Relaxed structures: Al3B5As8

In Al3B5As8, every As atom was replaced by P or Sb. Each began in the structure of Al3B5As8, and the atoms and the lattice relaxed within its symmetry.

Al3B5P8 (P3m1), unstable to distortion according to a learned potential, relaxed in r2SCAN+D3(BJ) (VASP):
{"group": "P3m1", "cell": {"a": 3.27, "c": 25.189}, "sites": [["Al", "1a", 0, 0, 0.1371], ["Al", "1a", 0, 0, 0.5498], ["Al", "1a", 0, 0, 0.6678], ["B", "1a", 0, 0, 0.05], ["B", "1a", 0, 0, 0.3217], ["B", "1a", 0, 0, 0.4655], ["B", "1a", 0, 0, 0.8338], ["B", "1a", 0, 0, 0.9075], ["P", "1b", "1/3", "2/3", 0.1908], ["P", "1b", "1/3", "2/3", 0.4537], ["P", "1b", "1/3", "2/3", 0.7255], ["P", "1b", "1/3", "2/3", 0.927], ["P", "1c", "2/3", "1/3", 0.036], ["P", "1c", "2/3", "1/3", 0.3219], ["P", "1c", "2/3", "1/3", 0.6025], ["P", "1c", "2/3", "1/3", 0.8095]]}

Al3B5P8 (P3m1), unstable to distortion according to a learned potential, relaxed in PBE+D3(BJ) (VASP):
{"group": "P3m1", "cell": {"a": 3.249, "c": 24.724}, "sites": [["Al", "1a", 0, 0, 0.1385], ["Al", "1a", 0, 0, 0.5452], ["Al", "1a", 0, 0, 0.6683], ["B", "1a", 0, 0, 0.0512], ["B", "1a", 0, 0, 0.3203], ["B", "1a", 0, 0, 0.4598], ["B", "1a", 0, 0, 0.837], ["B", "1a", 0, 0, 0.9102], ["P", "1b", "1/3", "2/3", 0.1957], ["P", "1b", "1/3", "2/3", 0.4459], ["P", "1b", "1/3", "2/3", 0.7289], ["P", "1b", "1/3", "2/3", 0.9312], ["P", "1c", "2/3", "1/3", 0.0351], ["P", "1c", "2/3", "1/3", 0.3204], ["P", "1c", "2/3", "1/3", 0.6014], ["P", "1c", "2/3", "1/3", 0.811]]}

Al3B5P8 (P3m1), held on the lattice of Al3B5As8, relaxed in r2SCAN+D3(BJ) (VASP):
{"group": "P3m1", "cell": {"a": 3.413, "c": 26.583}, "sites": [["Al", "1a", 0, 0, 0.124], ["Al", "1a", 0, 0, 0.5635], ["Al", "1a", 0, 0, 0.6737], ["B", "1a", 0, 0, 0.038], ["B", "1a", 0, 0, 0.3314], ["B", "1a", 0, 0, 0.4822], ["B", "1a", 0, 0, 0.8288], ["B", "1a", 0, 0, 0.899], ["P", "1b", "1/3", "2/3", 0.17], ["P", "1b", "1/3", "2/3", 0.472], ["P", "1b", "1/3", "2/3", 0.7251], ["P", "1b", "1/3", "2/3", 0.9171], ["P", "1c", "2/3", "1/3", 0.0269], ["P", "1c", "2/3", "1/3", 0.3316], ["P", "1c", "2/3", "1/3", 0.6104], ["P", "1c", "2/3", "1/3", 0.8064]]}

Al3B5P8 (P3m1), held on the lattice of Al3B5As8, relaxed in PBE+D3(BJ) (VASP):
{"group": "P3m1", "cell": {"a": 3.405, "c": 26.152}, "sites": [["Al", "1a", 0, 0, 0.1197], ["Al", "1a", 0, 0, 0.5632], ["Al", "1a", 0, 0, 0.675], ["B", "1a", 0, 0, 0.0341], ["B", "1a", 0, 0, 0.3371], ["B", "1a", 0, 0, 0.481], ["B", "1a", 0, 0, 0.8291], ["B", "1a", 0, 0, 0.8984], ["P", "1b", "1/3", "2/3", 0.1689], ["P", "1b", "1/3", "2/3", 0.4702], ["P", "1b", "1/3", "2/3", 0.7292], ["P", "1b", "1/3", "2/3", 0.9175], ["P", "1c", "2/3", "1/3", 0.0218], ["P", "1c", "2/3", "1/3", 0.3375], ["P", "1c", "2/3", "1/3", 0.6124], ["P", "1c", "2/3", "1/3", 0.8047]]}
